Computed properties of Cd7S4Se3 (R3m)

This crystal was built from Zn7S4Se3 (R3m; itself made from ZnS by substitution) by replacing Zn by Cd.

How was it computed?
VASP relaxed the cell in PBEsol, with PBE PAW potentials (S, Se, Cd), a 450 eV cutoff, Gaussian smearing of 0.02 eV. A copy was also relaxed with the machine-learned potential PET-MAD-S 1.6+D3(BJ).

Computing times, on virtual CPUs of a shared server
Method | k-points | One run
PBEsol (VASP) | 7×7×7 | 2.8 min on 6 CPUs
PET-MAD-S 1.6+D3(BJ) | n/a | under 1 s on 1 CPU
One run is the wall time to compute the 14-atom cell from scratch, at fixed geometry with those k-points, plus any analysis of its bands, orbitals and charges, which differs between methods.

The formation energy's elemental references include the S8 molecule.

Where are the atoms?
The crystal is trigonal (R3m). Its primitive cell in extended XYZ format, in Å:
14
Lattice="-2.1009 -3.6388 0 4.2017 0 0 -2.1009 1.2129 24.0269" pbc="T T T"
S 0 -2.426 21.58
S 0 0 11.078
S 0 0 4.175
S 0 -2.426 0.862
Cd 0 0 0.087
Cd 0 0 20.8
Cd -2.101 -1.213 17.199
Cd 0 0 13.603
Cd 2.101 -1.213 10.301
Cd 0 0 6.699
Cd 0 -2.426 3.394
Se 0 0 18.162
Se -2.101 -1.213 14.568
Se 2.101 -1.213 7.661

What does the calculation predict?
Property | PBEsol | PET-MAD-S 1.6+D3(BJ)
Band gap (eV) | 0.58 | n/a
Formation energy (eV/atom) | −0.587 | −0.800
Volume per atom (Å³) | 26.24 | 26.36
Bulk modulus (GPa) | n/a | 57
Harmonic-mean electron mass (m_e) | 0.081 | n/a
Harmonic-mean hole mass (m_e) | 0.27 | n/a

In PBEsol the gap is direct; the valence edge is mainly Se p.

What is known of its stability?
At 0 K, PET-MAD-S 1.6+D3(BJ) finds no imaginary vibration in a supercell of 56 atoms.